Relaxed structures: TaWCN

A uniaxial stress strained TaWCN along [001]. Positive strain is tensile. Indices refer to the conventional cell of the ordered crystal (Pmm2). The atoms and the rest of the lattice relaxed, so that the only stress is the imposed one.

TaWCN (Pmm2), relaxed in rev-vdW-DF2 (CP2K):
{"group": "Pmm2", "cell": {"a": 2.855, "b": 2.936, "c": 5.067}, "sites": [["C", "1a", 0, 0, 0.6751], ["N", "1b", 0, 0.5, 0.1617], ["Ta", "1d", 0.5, 0.5, 0.5004], ["W", "1c", 0.5, 0, 0.9962]]}

TaWCN (Pmm2), -1.5% uniaxial strain along [001], relaxed in PBE (VASP):
{"group": "Pmm2", "cell": {"a": 2.876, "b": 2.969, "c": 5.022}, "sites": [["C", "1a", 0, 0, 0.6745], ["N", "1b", 0, 0.5, 0.1615], ["Ta", "1d", 0.5, 0.5, 0.5009], ["W", "1c", 0.5, 0, 0.9965]]}

TaWCN (Pmm2), -1.5% uniaxial strain along [001], relaxed in rev-vdW-DF2 (CP2K):
{"group": "Pmm2", "cell": {"a": 2.86, "b": 2.95, "c": 4.991}, "sites": [["C", "1a", 0, 0, 0.674], ["N", "1b", 0, 0.5, 0.1619], ["Ta", "1d", 0.5, 0.5, 0.5007], ["W", "1c", 0.5, 0, 0.9968]]}

TaWCN (Pmm2), +1.5% uniaxial strain along [001], relaxed in PBE (VASP):
{"group": "Pmm2", "cell": {"a": 2.865, "b": 2.941, "c": 5.175}, "sites": [["C", "1a", 0, 0, 0.6767], ["N", "1b", 0, 0.5, 0.161], ["Ta", "1d", 0.5, 0.5, 0.5004], ["W", "1c", 0.5, 0, 0.9952]]}

TaWCN (Pmm2), +1.5% uniaxial strain along [001], relaxed in rev-vdW-DF2 (CP2K):
{"group": "Pmm2", "cell": {"a": 2.849, "b": 2.923, "c": 5.143}, "sites": [["C", "1a", 0, 0, 0.6761], ["N", "1b", 0, 0.5, 0.1615], ["Ta", "1d", 0.5, 0.5, 0.5002], ["W", "1c", 0.5, 0, 0.9955]]}

TaWCN (Pmm2), +3% uniaxial strain along [001], relaxed in PBE (VASP):
{"group": "Pmm2", "cell": {"a": 2.86, "b": 2.929, "c": 5.252}, "sites": [["C", "1a", 0, 0, 0.6777], ["N", "1b", 0, 0.5, 0.1607], ["Ta", "1d", 0.5, 0.5, 0.5004], ["W", "1c", 0.5, 0, 0.9946]]}

TaWCN (Pmm2), +3% uniaxial strain along [001], relaxed in rev-vdW-DF2 (CP2K):
{"group": "Pmm2", "cell": {"a": 2.844, "b": 2.911, "c": 5.219}, "sites": [["C", "1a", 0, 0, 0.6772], ["N", "1b", 0, 0.5, 0.1612], ["Ta", "1d", 0.5, 0.5, 0.5001], ["W", "1c", 0.5, 0, 0.9948]]}

TaWCN (Pmm2), +3% uniaxial strain along [001], other dimensions held, relaxed in PBE (VASP):
{"group": "Pmm2", "cell": {"a": 2.871, "b": 2.955, "c": 5.252}, "sites": [["C", "1a", 0, 0, 0.6774], ["N", "1b", 0, 0.5, 0.1607], ["Ta", "1d", 0.5, 0.5, 0.5007], ["W", "1c", 0.5, 0, 0.9946]]}

TaWCN (Pmm2), +3% uniaxial strain along [001], other dimensions held, relaxed in rev-vdW-DF2 (CP2K):
{"group": "Pmm2", "cell": {"a": 2.855, "b": 2.936, "c": 5.219}, "sites": [["C", "1a", 0, 0, 0.6769], ["N", "1b", 0, 0.5, 0.1611], ["Ta", "1d", 0.5, 0.5, 0.5004], ["W", "1c", 0.5, 0, 0.9949]]}
